Relaxed structures: Ir2B3

Films of Ir2B3 with (100) faces were cut to different thicknesses. Each has the bulk's composition, and bare surfaces. The in-plane lattice was held at the bulk's, and all atoms relaxed.

Ir2B3 (C2/m), relaxed in PBE (GPAW):
{"group": "C2/m", "cell": {"a": 10.458, "b": 3.139, "c": 6.191, "beta": 90.4}, "sites": [["B", "4i", 0.0585, 0.5, 0.385], ["B", "4i", 0.1741, 0, 0.4744], ["B", "4i", 0.2395, 0.5, 0.0726], ["Ir", "4i", 0.1015, 0, 0.1481], ["Ir", "4i", 0.1407, 0.5, 0.7026]]}

The (100) surface of Ir2B3 (C2/m), 5.2 Å film, relaxed in PBE (GPAW):
10
Lattice="3.1401 0 0 0 6.1861 0 0 0 17.0003" pbc="T T F"
B 1.57 2.321 6.586
Ir 0 0.848 6.879
Ir 1.57 4.23 7.405
B 0 2.84 7.566
B 1.57 0.394 8.351
B 0 5.775 8.649
B 1.57 3.329 9.434
Ir 0 1.939 9.595
Ir 1.57 5.321 10.122
B 0 3.848 10.415

The (100) surface of Ir2B3 (C2/m), 10.5 Å film, relaxed in PBE (GPAW):
20
Lattice="3.1401 0 0 0 6.1861 0 0 0 22.2298" pbc="T T F"
B 1.57 2.413 6.581
B 0 3.112 6.809
Ir 0 1.004 6.981
Ir 1.57 4.335 7.452
B 1.57 0.511 8.388
B 0 5.758 8.623
B 1.57 3.221 9.297
Ir 0 1.759 9.745
Ir 1.57 5.276 10.069
B 0 3.78 10.434
B 0 2.371 11.795
Ir 1.57 0.875 12.161
Ir 0 4.392 12.485
B 1.57 2.931 12.933
B 0 0.393 13.607
B 1.57 5.641 13.842
Ir 1.57 1.817 14.778
Ir 0 5.147 15.249
B 0 3.04 15.421
B 1.57 3.738 15.649

The (100) surface of Ir2B3 (C2/m), 15.7 Å film, relaxed in PBE (GPAW):
30
Lattice="3.1401 0 0 0 6.1861 0 0 0 27.4593" pbc="T T F"
B 1.57 2.421 6.606
B 0 3.112 6.84
Ir 0 1.014 6.997
Ir 1.57 4.343 7.488
B 1.57 0.451 8.387
B 0 5.743 8.619
B 1.57 3.187 9.307
Ir 0 1.725 9.757
Ir 1.57 5.239 10.124
B 0 3.755 10.435
B 0 2.34 11.747
Ir 1.57 0.859 12.207
Ir 0 4.308 12.564
B 1.57 2.899 12.959
B 0 0.507 13.65
B 1.57 5.627 13.809
B 0 3.236 14.5
Ir 1.57 1.826 14.896
Ir 0 5.275 15.252
B 1.57 3.795 15.713
B 1.57 2.38 17.024
Ir 0 0.895 17.335
Ir 1.57 4.409 17.703
B 0 2.948 18.153
B 1.57 0.391 18.84
B 0 5.683 19.072
Ir 0 1.791 19.971
Ir 1.57 5.121 20.462
B 1.57 3.022 20.62
B 0 3.713 20.853

The (100) surface of Ir2B3 (C2/m), 20.9 Å film, relaxed in PBE (GPAW):
40
Lattice="3.1401 0 0 0 6.1861 0 0 0 32.6889" pbc="T T F"
B 1.57 2.436 6.598
B 0 3.129 6.835
Ir 0 1.028 6.987
Ir 1.57 4.359 7.48
B 1.57 0.471 8.376
B 0 5.763 8.617
B 1.57 3.204 9.302
Ir 0 1.741 9.745
Ir 1.57 5.256 10.117
B 0 3.771 10.435
B 0 2.354 11.74
Ir 1.57 0.874 12.186
Ir 0 4.315 12.568
B 1.57 2.906 12.949
B 0 0.492 13.629
B 1.57 5.666 13.811
B 0 3.233 14.522
Ir 1.57 1.814 14.879
Ir 0 5.258 15.245
B 1.57 3.775 15.728
B 1.57 2.342 16.961
Ir 0 0.859 17.444
Ir 1.57 4.303 17.81
B 0 2.884 18.167
B 1.57 0.451 18.878
B 0 5.625 19.06
B 1.57 3.211 19.74
Ir 0 1.802 20.121
Ir 1.57 5.243 20.502
B 0 3.763 20.949
B 0 2.346 22.254
Ir 1.57 0.861 22.572
Ir 0 4.376 22.944
B 1.57 2.913 23.387
B 0 0.354 24.072
B 1.57 5.646 24.313
Ir 1.57 1.758 25.209
Ir 0 5.089 25.702
B 0 2.988 25.854
B 1.57 3.681 26.091
